Relaxed structures: Re

One point defect at a time was put into pure Re: Re vacancy; O interstitial. The perfect cell has 36 atoms. Its lattice was held, and the atoms relaxed.

A neutral Re vacancy in Re (P63/mmc), 36-atom cell, relaxed in PBE (VASP):
{"group": "P-6m2", "cell": {"a": 8.322, "c": 8.961}, "sites": [["Re", "1b", 0, 0, 0.5], ["Re", "1c", "1/3", "2/3", 0], ["Re", "1d", "1/3", "2/3", 0.5], ["Re", "1e", "2/3", "1/3", 0], ["Re", "1f", "2/3", "1/3", 0.5], ["Re", "6l", 0.0042, 0.3344, 0], ["Re", "6m", 0.0008, 0.3318, 0.5], ["Re", "6n", 0.1096, 0.2192, 0.2465], ["Re", "6n", 0.1105, 0.5553, 0.2516], ["Re", "6n", 0.4449, 0.2225, 0.2488]]}

A neutral O interstitial in Re (P63/mmc), 36-atom cell, relaxed in PBE (VASP):
{"group": "P3m1", "cell": {"a": 8.322, "c": 8.961}, "sites": [["O", "1c", "2/3", "1/3", 0.2109], ["Re", "1a", 0, 0, 0.3829], ["Re", "1a", 0, 0, 0.8749], ["Re", "1b", "1/3", "2/3", 0.3819], ["Re", "1b", "1/3", "2/3", 0.8746], ["Re", "1c", "2/3", "1/3", 0.4274], ["Re", "1c", "2/3", "1/3", 0.8738], ["Re", "3d", 0.218, 0.109, 0.131], ["Re", "3d", 0.2221, 0.4441, 0.6266], ["Re", "3d", 0.2221, 0.111, 0.6269], ["Re", "3d", 0.2229, 0.4457, 0.131], ["Re", "3d", 0.5454, 0.0907, 0.1114], ["Re", "3d", 0.5521, 0.1041, 0.6379], ["Re", "6e", 0.0012, 0.3303, 0.8803], ["Re", "6e", 0.0016, 0.3338, 0.3787]]}
